Crystal record: RuRh3Co2 (Pm)

RuRh3Co2 was built from RuIr3Co2 (Pm; itself made from Ir by substitution) by replacing Ir by Rh.

We optimised the atoms and lattice with plane-wave PBE in VASP, keeping the symmetry. For comparison we relaxed it with the machine-learned potential PET-OMat-S.

Computing times, on virtual CPUs of a shared server
Method | k-points | One run
PBE (VASP) | 8×13×5 | 3 min on 8 CPUs
PET-OMat-S | n/a | under 1 s on 1 CPU
One run is the wall time to compute the 6-atom cell from scratch, at fixed geometry with those k-points, plus any analysis of its bands, orbitals and charges, which differs between methods.

The density of states is a broadened average over interpolated bands, and can be 20% or more from the value at the Fermi level itself. The spins were started parallel, and another order may lie lower.

The crystal is monoclinic (Pm). Its primitive cell in JSON:
{"lattice_angstrom": [[4.5724, 0.0, 0.0129], [0.0, 2.6634, 0.0], [0.0184, 0.0, 6.4648]], "species": ["Co", "Co", "Ru", "Rh", "Rh", "Rh"], "fractional": [[0.9948, 0.0, 0.0073], [0.8361, 0.5, 0.325], [0.1666, 0.5, 0.6731], [0.3252, 0.0, 0.3347], [0.6791, 0.0, 0.6604], [0.4982, 0.5, 0.9996]]}

At 0 K, PET-OMat-S finds no imaginary vibration in a supercell of 48 atoms. In PBE it is unstable against its elements.

Property | PBE | PET-OMat-S
Formation energy (eV/atom) | 0.089 | 0.093
Spin moment per atom (μB) | 0.63 | n/a
Volume per atom (Å³) | 13.12 | 13.08
Bulk modulus (GPa) | n/a | 185
Density of states at E_F (states/eV per atom) | 1.40 | n/a

It has no band gap in PBE, and the states at the Fermi level are mainly Co d and Rh d.